SrCaMg4Zn2Sn2 (Amm2)

This crystal was built from SrMg2GaSn (I4mm) by replacing 50% of the Sr by Ca in an ordered pattern, then replacing Ga by Zn.

Method
The geometry is from r2SCAN (our DFT code, 500 eV cutoff) under symmetry constraints. Values from the hybrid HSE06 (our DFT code), PBEsol (our DFT code) and the machine-learned potential PET-MAD-S 1.6 follow a separate relaxation.

Computing times, on virtual CPUs of a shared AMD EPYC server
Method | k-points | One run
r2SCAN (our DFT code) | 5×5×5 | 86 s on 1 CPU
PBEsol (our DFT code) | 5×5×5 | 43 s on 1 CPU
r2SCAN+D3(BJ) (VASP) | 5×5×5 | not given
HSE06 (our DFT code) | 5×5×5 | 65 s on 6 CPUs
HSE12 (our DFT code) | 5×5×5 | 69 s on 6 CPUs
PET-MAD-S 1.6 | n/a | under 1 s on 1 CPU
One run is the wall time to compute the 10-atom cell from scratch, at fixed geometry with those k-points, plus any analysis of its bands, orbitals and charges, which differs between methods.

HSE06 tends to make a metal's bands too wide and its moments too large, so a GGA is often nearer to measurement. The density of states is a broadened average over interpolated bands, and can be 20% or more from the value at the Fermi level itself.

Structure
data_SrCaMg4Zn2Sn2
_symmetry_space_group_name_H-M 'Amm2'
_symmetry_Int_Tables_number 38
_cell_length_a 6.396
_cell_length_b 6.385
_cell_length_c 12.289
_cell_angle_alpha 90
_cell_angle_beta 90
_cell_angle_gamma 90
loop_
_atom_site_label
_atom_site_fract_x
_atom_site_fract_y
_atom_site_fract_z
Mg1 0.249 0.2506 0.2554
Zn1 0.5 0 0.8917
Zn2 0 0 0.3913
Ca1 0 0 0.0053
Sr1 0.5 0 0.5028
Sn1 0 0 0.6052
Sn2 0.5 0 0.1056

Properties
Formation energy (eV/atom): r2SCAN gives −0.361, HSE06 gives −0.335, PBEsol gives −0.331, PET-MAD-S 1.6 gives −0.366
Volume per atom (Å³): r2SCAN gives 25.09, HSE06 gives 25.52, PBEsol gives 24.54, PET-MAD-S 1.6 gives 25.16
Bulk modulus (GPa): PBEsol gives 43, PET-MAD-S 1.6 gives 40
Density of states at E_F (states/eV per atom): r2SCAN gives 0.35, HSE06 gives 0.28, PBEsol gives 0.39
Shear modulus (GPa): PBEsol gives 26, PET-MAD-S 1.6 gives 23
Debye temperature from elasticity (K): PBEsol gives 289, PET-MAD-S 1.6 gives 275

It has no band gap in r2SCAN. It has none in HSE06 or HSE12 either.

Stability
At 0 K, r2SCAN finds no imaginary vibration at the zone centre.